Crystal record: Ta3Ru3AgAl (Pmm2)

This crystal was built from Mo3Ru3AgAl (Pmm2; itself made from Mo3Al by substitution) by replacing Mo by Ta.

We optimised the atoms and lattice with plane-wave r2SCAN, keeping the symmetry. For comparison we relaxed it with the hybrid HSE06 and PBEsol.

Computing times, on virtual CPUs of a shared AMD EPYC server
Method | k-points | One run
r2SCAN | 8×8×8 | 2.7 min on 1 CPU
PBEsol | 8×8×8 | 1.8 min on 1 CPU
r2SCAN+SOC | 8×8×8 | 3.2 min on 4 CPUs
HSE06 | 7×7×7 | 1.9 min on 6 CPUs
PBEsol+DMFT (w2dynamics) | 8×8×8 | not given
One run is the wall time to compute the 8-atom cell from scratch, at fixed geometry with those k-points, plus any analysis of its bands, orbitals and charges, which differs between methods. DMFT's k-points and times are for primitive cells, which can have fewer atoms, and one run covers its bands and all the iterations of its loop.

HSE06 tends to make a metal's bands too wide and its moments too large, so a GGA is often nearer to measurement. The density of states is a broadened average over interpolated bands, and can be 20% or more from the value at the Fermi level itself.

Formation energy (eV/atom): r2SCAN gives −0.071, HSE06 gives −0.103, PBEsol gives −0.049
Volume per atom (Å³): r2SCAN gives 15.70, HSE06 gives 15.59, PBEsol gives 15.47
Bulk modulus (GPa): r2SCAN gives 220, PBEsol gives 225
Density of states at E_F (states/eV per atom): r2SCAN gives 0.68, HSE06 gives 0.52, PBEsol gives 0.73
Shear modulus (GPa): r2SCAN gives 79, PBEsol gives 79
Debye temperature from elasticity (K): r2SCAN gives 329, PBEsol gives 330

It has no band gap in r2SCAN, and the states at the Fermi level are mainly Ru d and Ta d. It has none in HSE06 either. The machine-learned potential PET-MAD-S 1.6 disagrees on the shear modulus, giving 52 GPa. Dynamical mean-field theory (PBEsol+DMFT in w2dynamics; U = 4.7 eV and J = 0.62 eV on Ru d) describes the paramagnet at 600 K. Such results depend on U and J. The paramagnet is a Fermi liquid. It has a mass enhancement of 1.1 and no large unscreened d moment.

At 0 K, PBEsol finds no imaginary vibration at the zone centre, though the machine-learned potential PET-MAD-S 1.6 finds it unstable, with imaginary vibration in a supercell of 64 atoms (down to 27i cm⁻¹).

The crystal is orthorhombic (Pmm2). Its primitive cell in extended XYZ format, in Å:
8
Lattice="0 0 5.0583 5.0549 0 0 0 4.9111 0" pbc="T T T"
Al 2.527 2.608 2.529
Ta 0 2.452 1.281
Ta 0 2.452 3.777
Ta 2.527 1.094 0
Ru 1.29 0.124 2.529
Ru 3.765 0.124 2.529
Ru 2.527 3.481 0
Ag 0 4.855 0